Relaxed structures: Sr3CuFe2O6

Biaxial strain was applied to Sr3CuFe2O6 in the (001) plane. Positive strain is tensile. The atoms and the rest of the lattice relaxed, so that the only stress is the imposed one.

Sr3CuFe2O6 (P4/mmm), -1.6% biaxial strain in the (001) plane, spin-polarized, relaxed in PBEsol:
{"group": "P4/mmm", "cell": {"a": 3.793, "c": 10.528}, "sites": [["Cu", "1b", 0, 0, 0.5], ["Fe", "2g", 0, 0, 0.1619], ["O", "2e", 0, 0.5, 0.5], ["O", "4i", 0, 0.5, 0.1659], ["Sr", "1c", 0.5, 0.5, 0], ["Sr", "2h", 0.5, 0.5, 0.3402]]}

Sr3CuFe2O6 (P4/mmm), -0.8% biaxial strain in the (001) plane, spin-polarized, relaxed in PBEsol:
{"group": "P4/mmm", "cell": {"a": 3.824, "c": 10.439}, "sites": [["Cu", "1b", 0, 0, 0.5], ["Fe", "2g", 0, 0, 0.1603], ["O", "2e", 0, 0.5, 0.5], ["O", "4i", 0, 0.5, 0.1654], ["Sr", "1c", 0.5, 0.5, 0], ["Sr", "2h", 0.5, 0.5, 0.3399]]}

Sr3CuFe2O6 (P4/mmm), +0.8% biaxial strain in the (001) plane, spin-polarized, relaxed in PBEsol:
{"group": "P4/mmm", "cell": {"a": 3.885, "c": 10.288}, "sites": [["Cu", "1b", 0, 0, 0.5], ["Fe", "2g", 0, 0, 0.1573], ["O", "2e", 0, 0.5, 0.5], ["O", "4i", 0, 0.5, 0.1642], ["Sr", "1c", 0.5, 0.5, 0], ["Sr", "2h", 0.5, 0.5, 0.3392]]}

Sr3CuFe2O6 (P4/mmm), +1.6% biaxial strain in the (001) plane, spin-polarized, relaxed in PBEsol:
{"group": "P4/mmm", "cell": {"a": 3.916, "c": 10.22}, "sites": [["Cu", "1b", 0, 0, 0.5], ["Fe", "2g", 0, 0, 0.1553], ["O", "2e", 0, 0.5, 0.5], ["O", "4i", 0, 0.5, 0.1636], ["Sr", "1c", 0.5, 0.5, 0], ["Sr", "2h", 0.5, 0.5, 0.3388]]}

Sr3CuFe2O6 (P4/mmm), +1.6% biaxial strain in the (001) plane, other dimensions held, spin-polarized, relaxed in PBEsol:
{"group": "P4/mmm", "cell": {"a": 3.916, "c": 10.362}, "sites": [["Cu", "1b", 0, 0, 0.5], ["Fe", "2g", 0, 0, 0.1566], ["O", "2e", 0, 0.5, 0.5], ["O", "4i", 0, 0.5, 0.1639], ["Sr", "1c", 0.5, 0.5, 0], ["Sr", "2h", 0.5, 0.5, 0.3394]]}
